Relaxed structures: SrAgAl3Ga3

Biaxial strain was applied to SrAgAl3Ga3 in the (100) plane. Positive strain is tensile. The atoms and the rest of the lattice relaxed, so that the only stress is the imposed one.

SrAgAl3Ga3 (P4mm), -0.5% biaxial strain in the (100) plane, relaxed in r2SCAN:
{"group": "Pmm2", "cell": {"a": 4.477, "b": 4.519, "c": 7.991}, "sites": [["Ag", "1a", 0, 0, 0.5036], ["Al", "1b", 0, 0.5, 0.669], ["Al", "1c", 0.5, 0, 0.6702], ["Al", "1d", 0.5, 0.5, 0.1591], ["Ga", "1b", 0, 0.5, 0.3261], ["Ga", "1c", 0.5, 0, 0.3243], ["Ga", "1d", 0.5, 0.5, 0.8449], ["Sr", "1a", 0, 0, 0.0029]]}

SrAgAl3Ga3 (P4mm), -0.5% biaxial strain in the (100) plane, relaxed in PBEsol:
{"group": "Pmm2", "cell": {"a": 4.446, "b": 4.489, "c": 7.965}, "sites": [["Ag", "1a", 0, 0, 0.503], ["Al", "1b", 0, 0.5, 0.6698], ["Al", "1c", 0.5, 0, 0.6712], ["Al", "1d", 0.5, 0.5, 0.1579], ["Ga", "1b", 0, 0.5, 0.3259], ["Ga", "1c", 0.5, 0, 0.324], ["Ga", "1d", 0.5, 0.5, 0.8456], ["Sr", "1a", 0, 0, 0.0028]]}

SrAgAl3Ga3 (P4mm), -0.5% biaxial strain in the (100) plane, relaxed in HSE06:
{"group": "Pmm2", "cell": {"a": 4.499, "b": 4.541, "c": 8.018}, "sites": [["Ag", "1a", 0, 0, 0.5042], ["Al", "1b", 0, 0.5, 0.6692], ["Al", "1c", 0.5, 0, 0.6704], ["Al", "1d", 0.5, 0.5, 0.1579], ["Ga", "1b", 0, 0.5, 0.3266], ["Ga", "1c", 0.5, 0, 0.3251], ["Ga", "1d", 0.5, 0.5, 0.8443], ["Sr", "1a", 0, 0, 0.0023]]}

SrAgAl3Ga3 (P4mm), -1% biaxial strain in the (100) plane, relaxed in r2SCAN:
{"group": "Pmm2", "cell": {"a": 4.454, "b": 4.536, "c": 7.95}, "sites": [["Ag", "1a", 0, 0, 0.5036], ["Al", "1b", 0, 0.5, 0.6686], ["Al", "1c", 0.5, 0, 0.671], ["Al", "1d", 0.5, 0.5, 0.1591], ["Ga", "1b", 0, 0.5, 0.3268], ["Ga", "1c", 0.5, 0, 0.3234], ["Ga", "1d", 0.5, 0.5, 0.8446], ["Sr", "1a", 0, 0, 0.0029]]}

SrAgAl3Ga3 (P4mm), -1% biaxial strain in the (100) plane, relaxed in PBEsol:
{"group": "Pmm2", "cell": {"a": 4.424, "b": 4.507, "c": 7.925}, "sites": [["Ag", "1a", 0, 0, 0.5029], ["Al", "1b", 0, 0.5, 0.6694], ["Al", "1c", 0.5, 0, 0.6721], ["Al", "1d", 0.5, 0.5, 0.1579], ["Ga", "1b", 0, 0.5, 0.3267], ["Ga", "1c", 0.5, 0, 0.3229], ["Ga", "1d", 0.5, 0.5, 0.8453], ["Sr", "1a", 0, 0, 0.0028]]}

SrAgAl3Ga3 (P4mm), -1% biaxial strain in the (100) plane, relaxed in HSE06:
{"group": "Pmm2", "cell": {"a": 4.477, "b": 4.565, "c": 7.978}, "sites": [["Ag", "1a", 0, 0, 0.5041], ["Al", "1b", 0, 0.5, 0.6685], ["Al", "1c", 0.5, 0, 0.6712], ["Al", "1d", 0.5, 0.5, 0.1585], ["Ga", "1b", 0, 0.5, 0.3275], ["Ga", "1c", 0.5, 0, 0.3238], ["Ga", "1d", 0.5, 0.5, 0.844], ["Sr", "1a", 0, 0, 0.0025]]}

SrAgAl3Ga3 (P4mm), -1.5% biaxial strain in the (100) plane, relaxed in r2SCAN:
{"group": "Pmm2", "cell": {"a": 4.432, "b": 4.554, "c": 7.91}, "sites": [["Ag", "1a", 0, 0, 0.5035], ["Al", "1b", 0, 0.5, 0.6683], ["Al", "1c", 0.5, 0, 0.6718], ["Al", "1d", 0.5, 0.5, 0.1592], ["Ga", "1b", 0, 0.5, 0.3275], ["Ga", "1c", 0.5, 0, 0.3225], ["Ga", "1d", 0.5, 0.5, 0.8443], ["Sr", "1a", 0, 0, 0.003]]}

SrAgAl3Ga3 (P4mm), -1.5% biaxial strain in the (100) plane, relaxed in PBEsol:
{"group": "Pmm2", "cell": {"a": 4.402, "b": 4.525, "c": 7.885}, "sites": [["Ag", "1a", 0, 0, 0.5028], ["Al", "1b", 0, 0.5, 0.669], ["Al", "1c", 0.5, 0, 0.6729], ["Al", "1d", 0.5, 0.5, 0.158], ["Ga", "1b", 0, 0.5, 0.3274], ["Ga", "1c", 0.5, 0, 0.3219], ["Ga", "1d", 0.5, 0.5, 0.845], ["Sr", "1a", 0, 0, 0.0029]]}

SrAgAl3Ga3 (P4mm), -1.5% biaxial strain in the (100) plane, relaxed in HSE06:
{"group": "Pmm2", "cell": {"a": 4.454, "b": 4.59, "c": 7.937}, "sites": [["Ag", "1a", 0, 0, 0.5039], ["Al", "1b", 0, 0.5, 0.6679], ["Al", "1c", 0.5, 0, 0.672], ["Al", "1d", 0.5, 0.5, 0.1591], ["Ga", "1b", 0, 0.5, 0.3286], ["Ga", "1c", 0.5, 0, 0.3223], ["Ga", "1d", 0.5, 0.5, 0.8437], ["Sr", "1a", 0, 0, 0.0024]]}

SrAgAl3Ga3 (P4mm), -1.5% biaxial strain in the (100) plane, other dimensions held, relaxed in r2SCAN:
{"group": "Pmm2", "cell": {"a": 4.432, "b": 4.499, "c": 7.91}, "sites": [["Ag", "1a", 0, 0, 0.5035], ["Al", "1b", 0, 0.5, 0.6693], ["Al", "1c", 0.5, 0, 0.6713], ["Al", "1d", 0.5, 0.5, 0.1586], ["Ga", "1b", 0, 0.5, 0.3262], ["Ga", "1c", 0.5, 0, 0.3232], ["Ga", "1d", 0.5, 0.5, 0.8449], ["Sr", "1a", 0, 0, 0.003]]}

SrAgAl3Ga3 (P4mm), -1.5% biaxial strain in the (100) plane, other dimensions held, relaxed in PBEsol:
{"group": "Pmm2", "cell": {"a": 4.402, "b": 4.469, "c": 7.885}, "sites": [["Ag", "1a", 0, 0, 0.5029], ["Al", "1b", 0, 0.5, 0.6701], ["Al", "1c", 0.5, 0, 0.6724], ["Al", "1d", 0.5, 0.5, 0.1574], ["Ga", "1b", 0, 0.5, 0.326], ["Ga", "1c", 0.5, 0, 0.3228], ["Ga", "1d", 0.5, 0.5, 0.8455], ["Sr", "1a", 0, 0, 0.0029]]}

SrAgAl3Ga3 (P4mm), -1.5% biaxial strain in the (100) plane, other dimensions held, relaxed in HSE06:
{"group": "Pmm2", "cell": {"a": 4.454, "b": 4.522, "c": 7.937}, "sites": [["Ag", "1a", 0, 0, 0.504], ["Al", "1b", 0, 0.5, 0.6694], ["Al", "1c", 0.5, 0, 0.6715], ["Al", "1d", 0.5, 0.5, 0.1576], ["Ga", "1b", 0, 0.5, 0.3267], ["Ga", "1c", 0.5, 0, 0.324], ["Ga", "1d", 0.5, 0.5, 0.8443], ["Sr", "1a", 0, 0, 0.0025]]}
